Relaxed structures: Ru7Rh3

In Ru7Rh3, every Ru atom was replaced by Mo or Pt. Each began in the structure of Ru7Rh3, and the atoms and the lattice relaxed within its symmetry.

Mo7Rh3 (P3m1), held on the lattice of Ru7Rh3, relaxed in PBEsol (VASP):
{"group": "P3m1", "cell": {"a": 2.692, "c": 21.322}, "sites": [["Mo", "1b", "1/3", "2/3", 0.2555], ["Mo", "1b", "1/3", "2/3", 0.6468], ["Mo", "1b", "1/3", "2/3", 0.8516], ["Mo", "1c", "2/3", "1/3", 0.1493], ["Mo", "1c", "2/3", "1/3", 0.5422], ["Mo", "1c", "2/3", "1/3", 0.7492], ["Mo", "1c", "2/3", "1/3", 0.9553], ["Rh", "1b", "1/3", "2/3", 0.0524], ["Rh", "1b", "1/3", "2/3", 0.4478], ["Rh", "1c", "2/3", "1/3", 0.3499]]}
